Triclinic LaCoInGaBi from first principles

This crystal was modelled from LaCoIn2Bi (P4/mmm) by making a 1 + 1 superlattice of In and Ga (100) planes, then rearranging the In and La atoms into a pattern of space group P1.

Our DFT code relaxed the cell in r2SCAN, with our DFT code's soft PAW datasets, plane waves to 500 eV, Gaussian smearing of 0.1 eV. That geometry also served for the hybrid HSE06 (our DFT code). A copy was also relaxed with PBEsol (our DFT code).

Computing times, on virtual CPUs of a shared AMD EPYC server
Method | k-points | One run
r2SCAN (our DFT code) | 6×6×4 | 4 min on 2 CPUs
r2SCAN (GPAW) | 6×6×4 | not given
PBEsol (our DFT code) | 6×6×4 | 2.6 min on 2 CPUs
r2SCAN (our DFT code, second run) | 6×6×4 | 2.6 min on 2 CPUs
HSE06 (our DFT code) | 6×6×4 | 2.3 min on 16 CPUs
One run is the wall time to compute the 15-atom cell from scratch, at fixed geometry with those k-points, plus any analysis of its bands, orbitals and charges, which differs between methods.

The properties listed below are for a state with no moment on Co. HSE06 tends to make a metal's bands too wide and its moments too large, so a GGA is often nearer to measurement. The density of states is a broadened average over interpolated bands, and can be 20% or more from the value at the Fermi level itself.

The crystal is triclinic (P1). Its primitive cell in fractional coordinates:
a, b, c = 6.655, 6.539, 8.869 Å; α, β, γ = 91.02°, 86.67°, 106.5°
Co 0.2727 0.174 0.1303
Co 0.6511 0.8132 0.8367
Co 0.0101 0.4444 0.53
Ga 0.501 0.9944 0.0157
Ga 0.8143 0.6484 0.653
Ga 0.2529 0.4325 0.3241
In 0.5542 0.503 0.0154
In 0.7901 0.1644 0.709
In 0.0156 0.9683 0.9391
La 0.1463 0.9006 0.3044
La 0.3281 0.6951 0.6988
La 0.7294 0.3217 0.3539
Bi 0.2807 0.196 0.614
Bi 0.6187 0.7942 0.342
Bi 0.0349 0.4497 0.0335

Property | Method and value
Formation energy (eV/atom) | r2SCAN gives −0.352, PBEsol gives −0.355
Volume per atom (Å³) | r2SCAN gives 24.63, PBEsol gives 23.65
Density of states within 0.4 eV of E_F (states/eV per atom) | r2SCAN gives 0.34, HSE06 gives 0.26, PBEsol gives 0.40

It has no band gap in r2SCAN. It has none in HSE06 either.

At 0 K, the machine-learned potential PET-OMat-S finds no imaginary vibration in a supercell of 60 atoms. In r2SCAN another ordering, of space group P-1, lies 52 meV/atom lower.